Computed properties of C10H4Bi2S2 (P21/c)

C10H4Bi2S2 was derived from C10H4N2S2 (P21/c) by replacing N by Bi.

Method
The DFT code relaxed the cell in r2SCAN+D3(BJ), with the DFT code's soft PAW datasets, plane waves to 500 eV, Gaussian smearing of 0.1 eV. A copy was also relaxed with rVV10.

Computing times, on virtual CPUs of a shared AMD EPYC server
Method | k-points | One run
r2SCAN+D3(BJ) | 8×3×3 | 2.3 min on 2 CPUs
rVV10 | 8×3×3 | 73 s on 2 CPUs
r2SCAN+D4 | 8×3×3 | 66 s on 2 CPUs
HSE06+D3(BJ) | 8×3×3 | 3.4 min on 8 CPUs
One run is the wall time to compute the 36-atom cell from scratch, at fixed geometry with those k-points, plus any analysis of its bands, orbitals and charges, which differs between methods.

An atom moved by 1.5 Å as the cell relaxed, so its bonds may not be those that it was built with. The cell's proportions changed by 51% as it relaxed. The formation energy's elemental references include diamond-cubic C and the S8 molecule. The density of states is a broadened average over interpolated bands, and can be 20% or more from the value at the Fermi level itself.

Properties
Property | Method and value
Formation energy (eV/atom) | r2SCAN+D3(BJ) gives 0.362, rVV10 gives 0.317
Volume per atom (Å³) | r2SCAN+D3(BJ) gives 14.17, rVV10 gives 14.39
Density of states within 0.4 eV of E_F (states/eV per atom) | r2SCAN+D3(BJ) gives 0.09, rVV10 gives 0.11

It has no band gap in r2SCAN+D3(BJ), and the states at the Fermi level are mainly C p and Bi p. It has none in HSE06+D3(BJ) either.

Stability
In r2SCAN+D3(BJ) it is unstable against its elements.

Structure
{"space_group": "P21/c (No. 14)", "abc_angstrom": [3.523, 8.962, 16.286], "angles": [90, 97.08, 90], "sites": [["H", "4e", 0.7969, 0.4486, 0.0517], ["H", "4e", 0.2283, 0.6165, 0.1065], ["C", "4e", 0.4539, 0.9232, 0.0043], ["C", "4e", 0.3957, 0.8443, 0.0766], ["C", "4e", 0.5506, 0.3996, 0.3398], ["C", "4e", 0.732, 0.3418, 0.023], ["C", "4e", 0.2838, 0.6938, 0.0584], ["Bi", "4e", 0.0014, 0.9318, 0.2386], ["S", "4e", 0.6182, 0.194, 0.0815]]}